Crystal record: MoBC (P-6m2)

The starting structure is that of MoB2 (P6/mmm), with 1/2 of the B replaced by C in one ordered arrangement.

Structure relaxed by LDA in the program GPAW. Relaxed separately: the machine-learned potential PET-OMat-S, r2SCAN (VASP) and PBEsol (VASP).

Computing times, on virtual CPUs of a shared server
Method | k-points | One run
LDA (GPAW) | 17×17×11 | 46 s on 2 CPUs
PBEsol (VASP) | 17×17×11 | not given
r2SCAN (VASP) | 17×17×11 | not given
PET-OMat-S | n/a | under 1 s on 1 CPU
One run is the wall time to compute the 3-atom cell from scratch, at fixed geometry with those k-points, plus any analysis of its bands, orbitals and charges, which differs between methods.

A machine-learned potential finds that this structure, once disturbed, distorts and gains at least 365 meV per atom. The density of states is a broadened average over interpolated bands, and can be 20% or more from the value at the Fermi level itself. The formation energy's elemental references include diamond-cubic C. The Fermi velocity is from interpolated bands, which at times puts it 10 to 20% too low.

data_MoBC
_symmetry_space_group_name_H-M 'P-6m2'
_symmetry_Int_Tables_number 187
_cell_length_a 2.792
_cell_length_b 2.792
_cell_length_c 3.658
_cell_angle_alpha 90
_cell_angle_beta 90
_cell_angle_gamma 120
loop_
_atom_site_label
_atom_site_fract_x
_atom_site_fract_y
_atom_site_fract_z
B1 0.6667 0.3333 0.5
C1 0.3333 0.6667 0.5
Mo1 0 0 0

Property | LDA | PET-OMat-S | r2SCAN | PBEsol
Formation energy (eV/atom) | 0.299 | 0.359 | n/a | 0.310
Volume per atom (Å³) | 8.23 | 8.81 | 8.96 | 8.42
Density of states at E_F (states/eV per atom) | 0.46 | n/a | 0.56 | 0.49
Mean Fermi velocity (10⁵ m/s) | 5.9 | n/a | 5.0 | 5.6

It has no band gap in LDA, and the states at the Fermi level are mainly Mo d.

At 0 K, PET-OMat-S finds it unstable, with imaginary vibration at the zone centre (down to 137i cm⁻¹). In LDA it is unstable against its elements.